Sc2ZrIn (Pmm2)

The starting structure is a calculated one from the Alexandria database (agm003180561).

Structure relaxed by r2SCAN in our DFT code. Relaxed separately: PBEsol (our DFT code).

Computing times, on virtual CPUs of a shared AMD EPYC server
Method | k-points | One run
r2SCAN (our DFT code) | 12×9×6 | 85 s on 1 CPU
PBEsol (our DFT code) | 12×9×6 | 42 s on 1 CPU
r2SCAN+SOC (our DFT code) | 12×9×6 | 2.7 min on 1 CPU
OFR2 (VASP) | 12×9×6 | not given
HSE06 (our DFT code) | 10×7×5 | 98 s on 2 CPUs
HISS (our DFT code) | 10×7×5 | 1.8 min on 2 CPUs
One run is the wall time to compute the 4-atom cell from scratch, at fixed geometry with those k-points, plus any analysis of its bands, orbitals and charges, which differs between methods.

The plasma energy is the unscreened one, from the bands' slopes on the Fermi surface, which was sampled on a fine grid of its own, and not on the k-mesh. It is not the plasmon's energy, which is shifted by transitions between bands. Among metals that have been measured, Drude fits to optical data mostly come within 10% of such values for simple and noble metals. They are up to about 40% lower for transition metals and their compounds, and lower still for strongly correlated ones. The mean over directions is a root mean square. The resistivity is only the part that phonons cause in a perfect, ordered crystal, by the Boltzmann equation with harmonic phonons and no thermal expansion. In tests, half of 74 compounds measured 1.1 to 2 times r2SCAN's value, or 1.2 to 2.1 times PBEsol's, in part from their defects. A quarter measured more, carbides often several times as much, and a few about a third less than was computed. The mean over directions is the inverse of the mean conductivity, and is near a polycrystal's value.

The crystal is orthorhombic, Pmm2 (No. 25), with a = 3.368 Å, b = 4.354 Å, c = 6.317 Å. Its sites are Sc 1a (0, 0, 0.998), 1d (1/2, 1/2, 0.258); Zr 1a (0, 0, 0.493); In 1d (1/2, 1/2, 0.749).

Property | Method and value
Formation energy (eV/atom) | r2SCAN gives −0.270, PBEsol gives −0.239
Volume per atom (Å³) | r2SCAN gives 23.16, PBEsol gives 22.27
Resistivity from phonons at 300 K (mean over directions), in μΩ cm | r2SCAN gives 46.3, PBEsol gives 45.4
Drude plasma energy (mean over directions), in eV | r2SCAN gives 2.79, PBEsol gives 2.83

It has no band gap in r2SCAN, and the states at the Fermi level are mainly Sc d and Zr d. It has none in HSE06 or HISS either.

At 0 K, r2SCAN finds no imaginary vibration in a supercell of 96 atoms.